Relaxed structures: RbAgAu6S4

A uniaxial stress strained RbAgAu6S4 along [010]. Positive strain is tensile. Indices refer to the conventional cell of the ordered crystal (Cm). The atoms and the rest of the lattice relaxed, so that the only stress is the imposed one.

RbAgAu6S4 (Cm), unstable to distortion according to a learned potential, relaxed in PBE (GPAW) (doubtful):
{"group": "Cm", "cell": {"a": 17.222, "b": 4.493, "c": 8.659, "beta": 90.22}, "sites": [["Ag", "2a", 0.1455, 0, 0.7804], ["Au", "2a", 0.0421, 0, 0.5211], ["Au", "2a", 0.1243, 0.5, 0.2628], ["Au", "2a", 0.2432, 0.5, 0.5191], ["Au", "2a", 0.2454, 0, 0.0445], ["Au", "2a", 0.3587, 0, 0.77], ["Au", "2a", 0.4892, 0.5, 0.8545], ["Rb", "2a", 0.3981, 0.5, 0.2308], ["S", "2a", 0.0241, 0.5, 0.4442], ["S", "2a", 0.2063, 0.5, 0.0484], ["S", "2a", 0.2547, 0, 0.5941], ["S", "2a", 0.4683, 0, 0.9302]]}

RbAgAu6S4 (Cm), -2% uniaxial strain along [010], relaxed in PBE (GPAW) (doubtful):
{"group": "Cm", "cell": {"a": 17.32, "b": 4.403, "c": 8.692, "beta": 90.42}, "sites": [["Ag", "2a", 0.3543, 0.5, 0.2181], ["Au", "2a", 0.01, 0, 0.1465], ["Au", "2a", 0.1416, 0.5, 0.2286], ["Au", "2a", 0.2531, 0.5, 0.9566], ["Au", "2a", 0.2571, 0, 0.4848], ["Au", "2a", 0.3761, 0, 0.7381], ["Au", "2a", 0.4572, 0.5, 0.477], ["Rb", "2a", 0.1015, 0, 0.7687], ["S", "2a", 0.0324, 0.5, 0.068], ["S", "2a", 0.2456, 0.5, 0.4034], ["S", "2a", 0.2951, 0, 0.952], ["S", "2a", 0.4759, 0, 0.5584]]}

RbAgAu6S4 (Cm), -1% uniaxial strain along [010], relaxed in PBE (GPAW):
{"group": "Cm", "cell": {"a": 17.272, "b": 4.448, "c": 8.675, "beta": 90.32}, "sites": [["Ag", "2a", 0.1456, 0, 0.7811], ["Au", "2a", 0.0424, 0, 0.5219], ["Au", "2a", 0.1241, 0.5, 0.2624], ["Au", "2a", 0.2431, 0.5, 0.5172], ["Au", "2a", 0.2461, 0, 0.044], ["Au", "2a", 0.3586, 0, 0.7707], ["Au", "2a", 0.4896, 0.5, 0.8541], ["Rb", "2a", 0.3984, 0.5, 0.231], ["S", "2a", 0.0241, 0.5, 0.4429], ["S", "2a", 0.2056, 0.5, 0.0483], ["S", "2a", 0.2546, 0, 0.5954], ["S", "2a", 0.468, 0, 0.931]]}

RbAgAu6S4 (Cm), +1% uniaxial strain along [010], relaxed in PBE (GPAW) (doubtful):
{"group": "Cm", "cell": {"a": 17.175, "b": 4.538, "c": 8.641, "beta": 90.12}, "sites": [["Ag", "2a", 0.3546, 0.5, 0.2201], ["Au", "2a", 0.0113, 0, 0.1455], ["Au", "2a", 0.1412, 0.5, 0.2307], ["Au", "2a", 0.2552, 0.5, 0.9549], ["Au", "2a", 0.2568, 0, 0.4793], ["Au", "2a", 0.3756, 0, 0.7368], ["Au", "2a", 0.4581, 0.5, 0.4797], ["Rb", "2a", 0.1019, 0, 0.7694], ["S", "2a", 0.0314, 0.5, 0.0707], ["S", "2a", 0.2452, 0.5, 0.4071], ["S", "2a", 0.293, 0, 0.9513], ["S", "2a", 0.4758, 0, 0.5546]]}

RbAgAu6S4 (Cm), +2% uniaxial strain along [010], relaxed in PBE (GPAW):
{"group": "Cm", "cell": {"a": 17.126, "b": 4.583, "c": 8.624, "beta": 90.02}, "sites": [["Ag", "2a", 0.1454, 0, 0.7796], ["Au", "2a", 0.0418, 0, 0.5196], ["Au", "2a", 0.1247, 0.5, 0.2636], ["Au", "2a", 0.2431, 0.5, 0.5223], ["Au", "2a", 0.2442, 0, 0.0455], ["Au", "2a", 0.3588, 0, 0.7687], ["Au", "2a", 0.4882, 0.5, 0.8544], ["Rb", "2a", 0.3981, 0.5, 0.2306], ["S", "2a", 0.0242, 0.5, 0.4465], ["S", "2a", 0.2078, 0.5, 0.0489], ["S", "2a", 0.2548, 0, 0.5917], ["S", "2a", 0.4689, 0, 0.9285]]}

RbAgAu6S4 (Cm), +2% uniaxial strain along [010], other dimensions held, relaxed in PBE (GPAW):
{"group": "Cm", "cell": {"a": 17.225, "b": 4.583, "c": 8.656, "beta": 90.22}, "sites": [["Ag", "2a", 0.1448, 0, 0.7796], ["Au", "2a", 0.0421, 0, 0.519], ["Au", "2a", 0.1255, 0.5, 0.2645], ["Au", "2a", 0.2432, 0.5, 0.5239], ["Au", "2a", 0.2438, 0, 0.045], ["Au", "2a", 0.3584, 0, 0.7691], ["Au", "2a", 0.4882, 0.5, 0.8531], ["Rb", "2a", 0.3982, 0.5, 0.2294], ["S", "2a", 0.0252, 0.5, 0.4455], ["S", "2a", 0.2078, 0.5, 0.0505], ["S", "2a", 0.2541, 0, 0.594], ["S", "2a", 0.4687, 0, 0.9265]]}
